Relaxed structures: MgO

Films of MgO with (11-20) faces were cut to different thicknesses. Each has the bulk's composition, and bare surfaces. The in-plane lattice was held at the bulk's, and all atoms relaxed.

The (11-20) surface of MgO (P63mc), 13.2 Å film, relaxed in r2SCAN (our DFT code):
32
Lattice="5.032 0 0 0 5.6966 0 0 0 24.5581" pbc="T T F"
O 3.114 0.942 6.553
O 0.598 4.755 6.553
Mg 5.008 0.847 6.654
Mg 2.492 4.85 6.654
Mg 2.559 1.907 8.142
Mg 0.043 3.79 8.142
O 0.575 1.899 8.168
O 3.091 3.798 8.168
Mg 0.041 0.947 9.819
O 3.084 0.955 9.807
O 0.568 4.742 9.807
Mg 2.557 4.75 9.819
O 0.569 1.898 11.459
Mg 2.556 1.9 11.454
Mg 0.04 3.797 11.454
O 3.085 3.799 11.459
Mg 0.04 0.948 13.105
O 3.085 0.95 13.099
O 0.569 4.746 13.099
Mg 2.556 4.748 13.105
Mg 2.557 1.901 14.739
Mg 0.041 3.795 14.739
O 0.568 1.894 14.751
O 3.084 3.803 14.751
Mg 0.043 0.942 16.417
O 3.091 0.95 16.391
O 0.575 4.747 16.391
Mg 2.559 4.755 16.417
Mg 2.492 2.002 17.904
Mg 5.008 3.695 17.904
O 0.598 1.907 18.005
O 3.114 3.79 18.005

The (11-20) surface of MgO (P63mc), 13.2 Å film, relaxed in PBEsol (VASP):
32
Lattice="5.0144 0 0 0 5.7177 0 0 0 24.5581" pbc="T T F"
O 3.094 0.953 6.519
O 0.587 4.765 6.519
Mg 4.995 0.847 6.634
Mg 2.488 4.871 6.634
Mg 2.557 1.912 8.124
Mg 0.049 3.806 8.124
O 0.568 1.907 8.151
O 3.075 3.811 8.151
Mg 0.047 0.951 9.808
O 3.067 0.958 9.797
O 0.56 4.759 9.797
Mg 2.555 4.767 9.808
O 0.561 1.905 11.456
Mg 2.554 1.907 11.45
Mg 0.047 3.811 11.45
O 3.069 3.813 11.456
Mg 0.047 0.952 13.108
O 3.069 0.954 13.102
O 0.561 4.763 13.102
Mg 2.554 4.766 13.108
Mg 2.555 1.908 14.75
Mg 0.047 3.81 14.75
O 0.56 1.9 14.761
O 3.067 3.817 14.761
Mg 0.049 0.947 16.434
O 3.075 0.952 16.407
O 0.568 4.766 16.407
Mg 2.557 4.771 16.434
Mg 2.488 2.012 17.924
Mg 4.995 3.706 17.924
O 0.587 1.906 18.039
O 3.094 3.812 18.039

The (11-20) surface of MgO (P63mc), 13.2 Å film, relaxed in r2SCAN+D4 (our DFT code):
32
Lattice="5.0082 0 0 0 5.6893 0 0 0 24.5581" pbc="T T F"
O 3.095 0.943 6.553
O 0.591 4.746 6.553
Mg 4.99 0.849 6.653
Mg 2.485 4.84 6.653
Mg 2.55 1.903 8.146
Mg 0.046 3.786 8.146
O 0.569 1.896 8.172
O 3.074 3.794 8.172
Mg 0.043 0.946 9.822
O 3.066 0.953 9.81
O 0.562 4.736 9.81
Mg 2.547 4.743 9.822
O 0.563 1.896 11.46
Mg 2.547 1.897 11.455
Mg 0.043 3.792 11.455
O 3.067 3.794 11.46
Mg 0.043 0.947 13.104
O 3.067 0.949 13.098
O 0.563 4.74 13.098
Mg 2.547 4.742 13.104
O 0.562 1.891 14.748
Mg 2.547 1.899 14.736
Mg 0.043 3.791 14.736
O 3.066 3.798 14.748
Mg 0.046 0.941 16.412
O 3.074 0.949 16.386
O 0.569 4.74 16.386
Mg 2.55 4.748 16.412
Mg 2.485 1.995 17.905
Mg 4.99 3.694 17.905
O 0.591 1.901 18.005
O 3.095 3.788 18.005

The (11-20) surface of MgO (P63mc), 16.5 Å film, relaxed in r2SCAN (our DFT code):
40
Lattice="5.032 0 0 0 5.6966 0 0 0 27.8604" pbc="T T F"
O 3.113 0.942 6.56
O 0.597 4.755 6.56
Mg 5.007 0.847 6.661
Mg 2.491 4.85 6.661
Mg 2.558 1.906 8.148
Mg 0.042 3.79 8.148
O 0.575 1.899 8.174
O 3.091 3.798 8.174
Mg 0.04 0.947 9.826
O 3.083 0.955 9.814
O 0.567 4.742 9.814
Mg 2.556 4.75 9.826
O 0.569 1.898 11.465
Mg 2.556 1.9 11.461
Mg 0.04 3.797 11.461
O 3.085 3.798 11.465
Mg 0.039 0.949 13.109
O 3.084 0.95 13.107
O 0.568 4.747 13.107
Mg 2.555 4.748 13.109
O 0.568 1.898 14.754
Mg 2.555 1.899 14.751
Mg 0.039 3.797 14.751
O 3.084 3.798 14.754
Mg 0.04 0.949 16.399
O 3.085 0.95 16.395
O 0.569 4.747 16.395
Mg 2.556 4.748 16.399
O 0.567 1.894 18.046
Mg 2.556 1.901 18.035
Mg 0.04 3.795 18.035
O 3.083 3.803 18.046
Mg 0.042 0.942 19.712
O 3.091 0.95 19.686
O 0.575 4.747 19.686
Mg 2.558 4.755 19.712
Mg 2.491 2.002 21.199
Mg 5.007 3.695 21.199
O 0.597 1.907 21.301
O 3.113 3.79 21.301

The (11-20) surface of MgO (P63mc), 16.5 Å film, relaxed in PBEsol (VASP):
40
Lattice="5.0144 0 0 0 5.7177 0 0 0 27.8604" pbc="T T F"
O 3.094 0.953 6.52
O 0.586 4.765 6.52
Mg 4.994 0.847 6.635
Mg 2.487 4.871 6.635
Mg 2.556 1.912 8.124
Mg 0.049 3.806 8.124
O 0.568 1.907 8.152
O 3.075 3.811 8.152
Mg 0.047 0.951 9.808
O 3.066 0.958 9.797
O 0.559 4.759 9.797
Mg 2.554 4.767 9.808
O 0.561 1.905 11.455
Mg 2.553 1.907 11.451
Mg 0.046 3.811 11.451
O 3.068 3.813 11.455
Mg 0.046 0.952 13.106
O 3.067 0.954 13.103
O 0.56 4.764 13.103
Mg 2.553 4.765 13.106
O 0.56 1.905 14.757
Mg 2.553 1.906 14.755
Mg 0.046 3.811 14.755
O 3.067 3.813 14.757
Mg 0.046 0.952 16.41
O 3.068 0.954 16.405
O 0.561 4.764 16.405
Mg 2.553 4.765 16.41
O 0.559 1.901 18.063
Mg 2.554 1.908 18.052
Mg 0.047 3.81 18.052
O 3.066 3.817 18.063
Mg 0.049 0.947 19.736
O 3.075 0.952 19.709
O 0.568 4.766 19.709
Mg 2.556 4.771 19.736
Mg 2.487 2.012 21.225
Mg 4.994 3.706 21.225
O 0.586 1.906 21.341
O 3.094 3.811 21.341

The (11-20) surface of MgO (P63mc), 16.5 Å film, relaxed in r2SCAN+D4 (our DFT code):
40
Lattice="5.0082 0 0 0 5.6893 0 0 0 27.8604" pbc="T T F"
O 3.095 0.943 6.562
O 0.591 4.746 6.562
Mg 4.989 0.849 6.662
Mg 2.485 4.84 6.662
O 0.569 1.896 8.18
Mg 2.55 1.903 8.155
Mg 0.045 3.786 8.155
O 3.073 3.794 8.18
Mg 0.043 0.946 9.83
O 3.065 0.953 9.819
O 0.561 4.736 9.819
Mg 2.547 4.743 9.83
O 0.562 1.896 11.468
Mg 2.546 1.897 11.464
Mg 0.042 3.792 11.464
O 3.067 3.793 11.468
Mg 0.041 0.948 13.11
O 3.066 0.949 13.108
O 0.562 4.741 13.108
Mg 2.545 4.741 13.11
O 0.562 1.896 14.753
Mg 2.545 1.897 14.75
Mg 0.041 3.793 14.75
O 3.066 3.793 14.753
Mg 0.042 0.948 16.397
O 3.067 0.949 16.392
O 0.562 4.74 16.392
Mg 2.546 4.742 16.397
O 0.561 1.891 18.041
Mg 2.547 1.899 18.03
Mg 0.043 3.791 18.03
O 3.065 3.798 18.041
Mg 0.045 0.941 19.706
O 3.073 0.949 19.68
O 0.569 4.74 19.68
Mg 2.55 4.748 19.706
Mg 2.485 1.995 21.199
Mg 4.989 3.694 21.199
O 0.591 1.901 21.299
O 3.095 3.788 21.299
